Relaxed structures: InGa3Al2N6

One point defect at a time was put into InGa3Al2N6: N vacancy (site 1 of 6); Ga vacancy (site 2 of 3); O interstitial. The perfect cell has 36 atoms. Its lattice was held, and the atoms relaxed.

A neutral N vacancy (site 1 of 6) in InGa3Al2N6 (P3m1), 36-atom cell, spin-polarized, relaxed in PBE (VASP):
{"group": "P31m", "cell": {"a": 5.616, "c": 15.893}, "sites": [["Al", "1a", 0, 0, 0.1537], ["Al", "2b", "1/3", "2/3", 0.153], ["Al", "3c", 0, 0.6686, 0.998], ["Ga", "1a", 0, 0, 0.5078], ["Ga", "1a", 0, 0, 0.8331], ["Ga", "2b", "1/3", "2/3", 0.51], ["Ga", "2b", "1/3", "2/3", 0.8381], ["Ga", "3c", 0, 0.6705, 0.6747], ["In", "3c", 0, 0.6655, 0.3283], ["N", "1a", 0, 0, 0.0335], ["N", "1a", 0, 0, 0.3861], ["N", "2b", "1/3", "2/3", 0.0324], ["N", "2b", "1/3", "2/3", 0.388], ["N", "2b", "1/3", "2/3", 0.7146], ["N", "3c", 0, 0.6662, 0.1876], ["N", "3c", 0, 0.669, 0.8773], ["N", "3c", 0, 0.6691, 0.551]]}

A neutral Ga vacancy (site 2 of 3) in InGa3Al2N6 (P3m1), 36-atom cell, spin-polarized, relaxed in PBE (VASP):
{"group": "P31m", "cell": {"a": 5.616, "c": 15.893}, "sites": [["Al", "1a", 0, 0, 0.9982], ["Al", "2b", "1/3", "2/3", 0.9995], ["Al", "3c", 0, 0.3323, 0.1541], ["Ga", "2b", "1/3", "2/3", 0.6699], ["Ga", "3c", 0, 0.3339, 0.8386], ["Ga", "3c", 0, 0.3352, 0.5086], ["In", "1a", 0, 0, 0.3295], ["In", "2b", "1/3", "2/3", 0.3271], ["N", "1a", 0, 0, 0.1901], ["N", "1a", 0, 0, 0.5356], ["N", "1a", 0, 0, 0.878], ["N", "2b", "1/3", "2/3", 0.1886], ["N", "2b", "1/3", "2/3", 0.5474], ["N", "2b", "1/3", "2/3", 0.8807], ["N", "3c", 0, 0.3323, 0.0349], ["N", "3c", 0, 0.3359, 0.3854], ["N", "3c", 0, 0.3763, 0.718]]}

A neutral O interstitial in InGa3Al2N6 (P3m1), 36-atom cell, relaxed in PBE (VASP):
37
Lattice="4.8633 -2.8078 0 -4.8633 -2.8078 0 0 0 -15.8928" pbc="T T T"
Al -1.586 -0.925 -15.882
Al -3.228 -3.729 -15.796
Al 0.021 -3.716 -15.796
N 3.266 -3.726 -13.973
N -3.229 -3.725 -13.91
N 0.017 -3.718 -13.91
Ga -1.604 -4.675 -13.321
Ga 1.653 -4.65 -13.321
Ga 0.005 -1.843 -13.305
N -1.606 -4.674 -11.355
N 1.65 -4.649 -11.355
N 0.003 -1.843 -11.34
Ga -3.222 -3.718 -10.771
Ga 0.015 -3.727 -10.771
Ga 3.254 -3.719 -10.693
N -3.222 -3.713 -8.82
N 0.011 -3.73 -8.82
N 3.251 -3.718 -8.693
Ga 1.57 -4.69 -8.155
Ga -1.611 -4.584 -8.155
Ga 0.081 -1.887 -8.189
N 0.15 -1.927 -6.271
N 1.507 -4.716 -6.198
N -1.62 -4.516 -6.198
In 3.264 -3.725 -5.86
In -3.258 -3.716 -5.153
In -0.005 -3.697 -5.153
O -0.979 -1.275 -3.862
N 0.007 -3.761 -2.95
N -3.197 -3.694 -2.95
N 3.135 -3.651 -2.617
Al 0.054 -1.872 -2.417
Al 1.557 -4.691 -2.333
Al -1.616 -4.572 -2.333
N 1.611 -4.674 -0.452
N -1.604 -4.627 -0.452
N 0.057 -1.874 -0.501
